Crystal record: InAl4Sb4As (Cm)

InAl4Sb4As was built from GaAl4Sb5 (Cm; itself made from AlSb by substitution) by replacing Ga by In, then replacing 20% of the Sb by P in an ordered pattern, then replacing P by As.

Method
Our DFT code relaxed the cell in HSE06, with our DFT code's soft PAW datasets, plane waves to 420 eV, Gaussian smearing of 0.02 eV, and energies, forces and stresses corrected to twice the k-points along each axis by r2SCAN's change. A copy was also relaxed with r2SCAN (our DFT code) and the machine-learned potential PET-MAD-S 1.6+D3(BJ).

Computing times, on virtual CPUs of a shared AMD EPYC server
Method | k-points | One run
HSE06 (our DFT code) | 4×4×4 | 2.3 min on 2 CPUs
r2SCAN (our DFT code) | 6×6×6 | 3.7 min on 1 CPU
r2SCAN+rVV10 (VASP) | 6×6×6 | not given
r2SCAN-L (VASP) | 6×6×6 | not given
TPSSh (VASP) | 3×3×3 | not given
PET-MAD-S 1.6+D3(BJ) | n/a | under 1 s on 1 CPU
One run is the wall time to compute the 10-atom cell from scratch, at fixed geometry with those k-points, plus any analysis of its bands, orbitals and charges, which differs between methods. Semilocal runs correct the energies, forces and stresses of HSE06 (our DFT code) for a coarse k-mesh, and a single run's time leaves them out.

Spin-orbit coupling is left out of the properties listed below, though the crystal holds Sb. The HSE06 k-mesh is coarse, which can put its gap about 0.05 eV off.

Structure
The crystal is monoclinic (Cm). Its primitive cell in extended XYZ format, in Å:
10
Lattice="0 -4.3425 0 -7.1887 2.1713 0.0063 -1.9524 2.1713 -9.2633" pbc="T T T"
Al -7.033 -2.171 -0.042
Al -5.946 2.171 -7.579
Al -6.527 0 -3.712
Al -3.318 -2.171 -1.637
In -2.654 0 -5.523
As -6.551 0 -8.766
Sb -3.325 2.171 -7.13
Sb -7.063 2.171 -5.153
Sb -3.961 0 -3.036
Sb -0.636 -2.171 -1.389

Properties
Property | Method and value
Band gap (eV) | HSE06 gives 1.41, r2SCAN gives 1.12
Formation energy (eV/atom) | HSE06 gives −0.318, r2SCAN gives −0.310, PET-MAD-S 1.6+D3(BJ) gives −0.270
Volume per atom (Å³) | HSE06 gives 28.92, r2SCAN gives 29.01, PET-MAD-S 1.6+D3(BJ) gives 28.55
Bulk modulus (GPa) | PET-MAD-S 1.6+D3(BJ) gives 53

In HSE06 the gap is indirect. PBEsol in our DFT code disagrees on the band gap, giving 0.76 eV.

Stability
At 0 K, HSE06 finds no imaginary vibration at the zone centre.